Relaxed structures: Al8SiCN4S2

A uniaxial stress strained Al8SiCN4S2 along [100]. Positive strain is tensile. Indices refer to the conventional cell of the ordered crystal (Amm2). On the tetragonal axes of the simpler crystal in which Si and C aren't told apart, [100] is of the type <110>. The atoms and the rest of the lattice relaxed, so that the only stress is the imposed one.

Al8SiCN4S2 (Amm2), -1.5% uniaxial strain along [100], relaxed in r2SCAN (VASP):
{"group": "Amm2", "cell": {"a": 6.727, "b": 6.76, "c": 9.621}, "sites": [["Al", "4c", 0.2534, 0, 0.8443], ["Al", "4c", 0.2862, 0, 0.3623], ["Al", "4d", 0, 0.244, 0.163], ["Al", "4e", 0.5, 0.2207, 0.6314], ["C", "2b", 0.5, 0, 0.4997], ["N", "8f", 0.2642, 0.2493, 0.2494], ["S", "2a", 0, 0, 0.5003], ["S", "2b", 0.5, 0, 0.0013], ["Si", "2a", 0, 0, 0.9993]]}

Al8SiCN4S2 (Amm2), -1.5% uniaxial strain along [100], relaxed in PBEsol (VASP):
{"group": "Amm2", "cell": {"a": 6.747, "b": 6.724, "c": 9.654}, "sites": [["Al", "4c", 0.2554, 0, 0.8421], ["Al", "4c", 0.287, 0, 0.3621], ["Al", "4d", 0, 0.2434, 0.1666], ["Al", "4e", 0.5, 0.2205, 0.6319], ["C", "2b", 0.5, 0, 0.4997], ["N", "8f", 0.2649, 0.2474, 0.2491], ["S", "2a", 0, 0, 0.5004], ["S", "2b", 0.5, 0, 0.0009], ["Si", "2a", 0, 0, 0.9975]]}

Al8SiCN4S2 (Amm2), -3% uniaxial strain along [100], relaxed in r2SCAN (VASP):
{"group": "Amm2", "cell": {"a": 6.625, "b": 6.784, "c": 9.686}, "sites": [["Al", "4c", 0.2524, 0, 0.8435], ["Al", "4c", 0.2853, 0, 0.3619], ["Al", "4d", 0, 0.2451, 0.1617], ["Al", "4e", 0.5, 0.2199, 0.6309], ["C", "2b", 0.5, 0, 0.4998], ["N", "8f", 0.2641, 0.2499, 0.7499], ["S", "2a", 0, 0, 0.5005], ["S", "2b", 0.5, 0, 0.0024], ["Si", "2a", 0, 0, 0.002]]}

Al8SiCN4S2 (Amm2), -3% uniaxial strain along [100], relaxed in PBEsol (VASP):
{"group": "Amm2", "cell": {"a": 6.644, "b": 6.775, "c": 9.701}, "sites": [["Al", "4c", 0.2537, 0, 0.841], ["Al", "4c", 0.2858, 0, 0.3614], ["Al", "4d", 0, 0.2456, 0.1644], ["Al", "4e", 0.5, 0.2193, 0.6313], ["C", "2b", 0.5, 0, 0.4997], ["N", "8f", 0.2646, 0.2486, 0.2498], ["S", "2a", 0, 0, 0.5006], ["S", "2b", 0.5, 0, 0.0024], ["Si", "2a", 0, 0, 0.0016]]}

Al8SiCN4S2 (Amm2), -4.5% uniaxial strain along [100], relaxed in r2SCAN (VASP):
{"group": "Amm2", "cell": {"a": 6.522, "b": 6.79, "c": 9.766}, "sites": [["Al", "4c", 0.2514, 0, 0.8419], ["Al", "4c", 0.2847, 0, 0.3616], ["Al", "4d", 0, 0.2461, 0.1614], ["Al", "4e", 0.5, 0.2191, 0.6306], ["C", "2b", 0.5, 0, 0.5], ["N", "8f", 0.264, 0.2498, 0.7503], ["S", "2a", 0, 0, 0.5008], ["S", "2b", 0.5, 0, 0.0029], ["Si", "2a", 0, 0, 0.004]]}

Al8SiCN4S2 (Amm2), -4.5% uniaxial strain along [100], relaxed in PBEsol (VASP):
{"group": "Amm2", "cell": {"a": 6.541, "b": 6.798, "c": 9.773}, "sites": [["Al", "4c", 0.2524, 0, 0.8399], ["Al", "4c", 0.2849, 0, 0.3609], ["Al", "4d", 0, 0.2468, 0.1632], ["Al", "4e", 0.5, 0.2185, 0.6309], ["C", "2b", 0.5, 0, 0.4999], ["N", "8f", 0.2646, 0.2491, 0.2505], ["S", "2a", 0, 0, 0.501], ["S", "2b", 0.5, 0, 0.0032], ["Si", "2a", 0, 0, 0.0043]]}

Al8SiCN4S2 (Amm2), -4.5% uniaxial strain along [100], other dimensions held, relaxed in r2SCAN (VASP):
{"group": "Amm2", "cell": {"a": 6.522, "b": 6.758, "c": 9.541}, "sites": [["Al", "4c", 0.2523, 0, 0.8415], ["Al", "4c", 0.2849, 0, 0.3607], ["Al", "4d", 0, 0.2466, 0.1626], ["Al", "4e", 0.5, 0.2194, 0.6307], ["C", "2b", 0.5, 0, 0.4999], ["N", "8f", 0.2644, 0.2494, 0.2504], ["S", "2a", 0, 0, 0.5007], ["S", "2b", 0.5, 0, 0.0032], ["Si", "2a", 0, 0, 0.0035]]}

Al8SiCN4S2 (Amm2), -4.5% uniaxial strain along [100], other dimensions held, relaxed in PBEsol (VASP):
{"group": "Amm2", "cell": {"a": 6.541, "b": 6.711, "c": 9.577}, "sites": [["Al", "4c", 0.2538, 0, 0.8394], ["Al", "4c", 0.2854, 0, 0.3609], ["Al", "4d", 0, 0.2462, 0.1651], ["Al", "4e", 0.5, 0.2194, 0.6311], ["C", "2b", 0.5, 0, 0.5], ["N", "8f", 0.265, 0.2474, 0.2502], ["S", "2a", 0, 0, 0.5012], ["S", "2b", 0.5, 0, 0.0026], ["Si", "2a", 0, 0, 0.0021]]}
